Crystal record: Sc5Ir4Ga (P4/mmm)

The starting structure is a calculated one from the Alexandria database (agm003644544).

How was it computed?
We optimised the atoms and lattice with plane-wave r2SCAN in our DFT code, keeping the symmetry. For comparison we relaxed it with PBEsol (our DFT code) and the machine-learned potential PET-OMAD-S.

Computing times, on virtual CPUs of a shared AMD EPYC server
Method | k-points | One run
r2SCAN (our DFT code) | 8×8×2 | 46 s on 1 CPU
r2SCAN (VASP) | 8×8×2 | not given
PBEsol (our DFT code) | 8×8×2 | 30 s on 1 CPU
r2SCAN+SOC (our DFT code) | 8×8×2 | 2.1 min on 2 CPUs
HSE06 (our DFT code) | 5×5×1 | 47 s on 1 CPU
PET-OMAD-S | n/a | under 1 s on 1 CPU
One run is the wall time to compute the 10-atom cell from scratch, at fixed geometry with those k-points, plus any analysis of its bands, orbitals and charges, which differs between methods.

Where are the atoms?
The crystal is tetragonal (P4/mmm). Its primitive cell in extended XYZ format, in Å:
10
Lattice="3.2321 0 0 0 3.2321 0 0 0 16.2528" pbc="T T T"
Sc 0 0 0
Sc 0 0 3.203
Sc 0 0 13.049
Sc 0 0 6.386
Sc 0 0 9.867
Ga 1.616 1.616 8.126
Ir 1.616 1.616 1.605
Ir 1.616 1.616 14.648
Ir 1.616 1.616 4.841
Ir 1.616 1.616 11.412

What does the calculation predict?
Property | Method and value
Formation energy (eV/atom) | r2SCAN gives −1.033, PBEsol gives −0.923, PET-OMAD-S gives −0.936
Volume per atom (Å³) | r2SCAN gives 16.98, PBEsol gives 16.60, PET-OMAD-S gives 16.60
Highest TO phonon at Γ (cm⁻¹) | PBEsol gives 314, PET-OMAD-S gives 328

It has no band gap in r2SCAN.

What is known of its stability?
At 0 K, PBEsol finds it unstable against strain.